Relaxed structures: Cs3MgH5

In Cs3MgH5, one Mg atom in 4 was replaced by Ag, Sb or Bi. All runs used one cell of 36 atoms, in which the atoms and the lattice relaxed.

Cs3MgH5 (I4/mcm), relaxed in PBEsol (VASP):
{"group": "I4/mcm", "cell": {"a": 8.152, "c": 12.59}, "sites": [["Cs", "4a", 0, 0, 0.25], ["Cs", "8h", 0.1775, 0.3225, 0.5], ["H", "4c", 0, 0, 0], ["H", "16l", 0.1284, 0.3716, 0.1608], ["Mg", "4b", 0, 0.5, 0.25]]}

Ag substituting for Mg in Cs3MgH5 (I4/mcm), 1 in 4, spin-polarized, relaxed in PBEsol (VASP):
{"group": "P-42m", "cell": {"a": 8.112, "c": 12.612}, "sites": [["Ag", "1d", 0.5, 0.5, 0], ["Cs", "2e", 0, 0.5, 0], ["Cs", "2f", 0, 0.5, 0.5], ["Cs", "4n", 0.1782, 0.1782, 0.2498], ["Cs", "4n", 0.3226, 0.3226, 0.7518], ["H", "4m", 0, 0.5, 0.2506], ["H", "4n", 0.128, 0.128, 0.9103], ["H", "4n", 0.1283, 0.1283, 0.5896], ["H", "4n", 0.3706, 0.3706, 0.4112], ["H", "4n", 0.3846, 0.3846, 0.0941], ["Mg", "1a", 0, 0, 0], ["Mg", "1b", 0.5, 0.5, 0.5], ["Mg", "1c", 0, 0, 0.5]]}

Sb substituting for Mg in Cs3MgH5 (I4/mcm), 1 in 4, spin-polarized, relaxed in PBEsol (VASP):
36
Lattice="-8.1833 -0.0058 -0.0107 -0.0058 -8.215 -0.0628 0.0169 0.0989 12.7001" pbc="T T T"
Cs -5.589 -6.72 -0.032
H -4.041 -4.074 -0.035
H -0.027 -0.079 0.039
H -6.909 -4.727 1.734
H -3.152 -7.247 1.806
H -5.194 -1.106 2.103
H -0.803 -3.479 2.314
Mg -4.092 0.006 3.132
Sb -0.12 -4.859 3.223
Cs -4.288 -4.088 3.182
Cs -8.138 -0.45 3.185
H -5.105 -7.13 4.213
H -7.31 -3.346 4.229
H -2.983 -1.01 4.233
H -1.55 -4.429 4.493
Cs -2.595 -6.587 6.197
H -8.146 -8.087 6.251
Cs -6.689 -5.433 6.418
H -4.11 -3.976 6.41
Cs -5.489 -1.326 6.387
Cs -1.461 -2.469 6.456
H -5.093 -7.029 8.311
H -1.036 -5.043 8.378
H -7.128 -2.916 8.408
H -2.991 -0.89 8.416
Cs -8.17 -8.105 9.445
Mg -4.071 -8.068 9.45
Cs -4.061 -4.013 9.501
Mg 0.01 -3.996 9.51
H -3.059 -7.057 10.629
H -7.107 -5.072 10.583
H -1.036 -2.958 10.648
H -5.119 -0.923 10.606
Cs -1.46 -5.531 12.578
Cs -6.665 -2.529 12.56
Cs -2.681 -1.331 12.625

Bi substituting for Mg in Cs3MgH5 (I4/mcm), 1 in 4, spin-polarized, relaxed in PBEsol (VASP):
36
Lattice="-8.1794 0.001 0.025 0.001 -8.2467 -0.1388 -0.0392 0.218 12.8593" pbc="T T T"
H -8.148 -0.16 0.056
H -7.108 -4.904 1.483
H -3.011 -7.329 1.802
H -1.449 -3.958 1.965
H -5.13 -1.1 2.176
Bi -0.237 -4.545 3.25
Cs -4.394 -4.038 3.152
Mg -4.054 0.051 3.205
Cs -8.106 -0.311 3.28
H -5.138 -7.055 4.099
H -3.007 -0.862 4.436
H -1.756 -4.064 4.472
H -7.236 -3.06 4.619
Cs -2.613 -6.502 6.231
H -8.139 -8.002 6.323
Cs -6.681 -5.401 6.524
H -4.125 -3.929 6.515
Cs -5.484 -1.26 6.489
Cs -1.474 -2.347 6.607
H -5.095 -6.971 8.384
H -1.017 -4.992 8.429
H -7.098 -2.859 8.529
H -3.001 -0.785 8.513
Cs -8.162 -8.064 9.52
Mg -4.062 -8.025 9.503
Mg -8.155 -3.95 9.6
Cs -4.058 -3.955 9.607
H -3.036 -7.03 10.675
H -7.088 -5.041 10.658
H -1.035 -2.913 10.706
H -5.104 -0.86 10.731
Cs -1.433 -5.555 12.607
Cs -6.661 -2.458 12.654
Cs -5.539 -6.592 12.757
H -4.029 -3.932 12.785
Cs -2.671 -1.304 12.802
